Computed properties of Zr3Si3C4Ge2 (P3m1)

This crystal was built from Sn3Si3C4Ge2 (P3m1; itself made from SiC by substitution) by replacing Sn by Zr.

How was it computed?
The geometry is from rev-vdW-DF2 (VASP, 520 eV cutoff) under symmetry constraints.

Computing times, on virtual CPUs of a shared server
Method | k-points | One run
rev-vdW-DF2 (VASP) | 11×11×2 | not given
r2SCAN (GPAW) | 11×11×2 | 5.3 min on 4 CPUs
One run is the wall time to compute the 12-atom cell from scratch, at fixed geometry with those k-points, plus any analysis of its bands, orbitals and charges, which differs between methods.

A machine-learned potential finds that this structure, once disturbed, distorts and gains at least 163 meV per atom. The density of states is a broadened average over interpolated bands, and can be 20% or more from the value at the Fermi level itself. The formation energy's elemental references include diamond-cubic C.

Where are the atoms?
data_Zr3Si3C4Ge2
_symmetry_space_group_name_H-M 'P3m1'
_symmetry_Int_Tables_number 156
_cell_length_a 3.34
_cell_length_b 3.34
_cell_length_c 19.752
_cell_angle_alpha 90
_cell_angle_beta 90
_cell_angle_gamma 120
loop_
_atom_site_label
_atom_site_fract_x
_atom_site_fract_y
_atom_site_fract_z
C1 0 0 0.4084
C2 0.3333 0.6667 0.6539
C3 0.6667 0.3333 0.2514
C4 0.6667 0.3333 0.5313
Si1 0.6667 0.3333 0.629
Si2 0 0 0.5021
Si3 0 0 0.9941
Ge1 0 0 0.8736
Ge2 0.3333 0.6667 0.0666
Zr1 0.3333 0.6667 0.7639
Zr2 0.6667 0.3333 0.3635
Zr3 0.3333 0.6667 0.2083

What does the calculation predict?
Formation energy (eV/atom): rev-vdW-DF2 gives 0.018
Volume per atom (Å³): rev-vdW-DF2 gives 15.90
Density of states within 0.4 eV of E_F (states/eV per atom): rev-vdW-DF2 gives 0.32

It has no band gap in rev-vdW-DF2, and the states at the Fermi level are mainly Zr d and Ge p.